Relaxed structures: Li2MnCoAs2

Films of Li2MnCoAs2 with (001) faces were cut to different thicknesses. Each has the bulk's composition, and bare surfaces. The in-plane lattice was held at the bulk's, and all atoms relaxed.

Li2MnCoAs2 (P-4m2), spin-polarized, relaxed in PBE (Quantum ESPRESSO) (doubtful):
{"group": "P-4m2", "cell": {"a": 3.817, "c": 6.255}, "sites": [["As", "2g", 0, 0.5, 0.235], ["Co", "1b", 0.5, 0.5, 0], ["Li", "2g", 0, 0.5, 0.6647], ["Mn", "1a", 0, 0, 0]]}

The (001) surface of Li2MnCoAs2 (P-4m2), 6.2 Å film, spin-polarized, relaxed in PBE (Quantum ESPRESSO) (doubtful):
6
Lattice="3.8169 0 0 0 3.8169 0 0 0 17.1705" pbc="T T F"
Li 0 1.908 6.595
As 1.908 0 7.102
Mn 0 0 8.585
Co 1.908 1.908 8.585
As 0 1.908 10.068
Li 1.908 0 10.575

The (001) surface of Li2MnCoAs2 (P-4m2), 12.4 Å film, spin-polarized, relaxed in PBE (Quantum ESPRESSO) (doubtful):
12
Lattice="3.8169 0 0 0 3.8169 0 0 0 23.3951" pbc="T T F"
Li 0 1.908 6.582
As 1.908 0 7.089
Mn 0 0 8.574
Co 1.908 1.908 8.574
As 0 1.908 10.038
Li 1.908 0 10.666
Li 0 1.908 12.729
As 1.908 0 13.357
Mn 0 0 14.821
Co 1.908 1.908 14.821
As 0 1.908 16.306
Li 1.908 0 16.813

The (001) surface of Li2MnCoAs2 (P-4m2), 18.7 Å film, spin-polarized, relaxed in PBE (Quantum ESPRESSO) (doubtful):
18
Lattice="3.8169 0 0 0 3.8169 0 0 0 29.6196" pbc="T T F"
Li 0 1.908 6.565
As 1.908 0 7.073
Mn 0 0 8.558
Co 1.908 1.908 8.558
As 0 1.908 10.023
Li 1.908 0 10.653
Li 0 1.908 12.715
As 1.908 0 13.341
Mn 0 0 14.81
Co 1.908 1.908 14.81
As 0 1.908 16.278
Li 1.908 0 16.904
Li 0 1.908 18.966
As 1.908 0 19.597
Mn 0 0 21.062
Co 1.908 1.908 21.062
As 0 1.908 22.547
Li 1.908 0 23.055
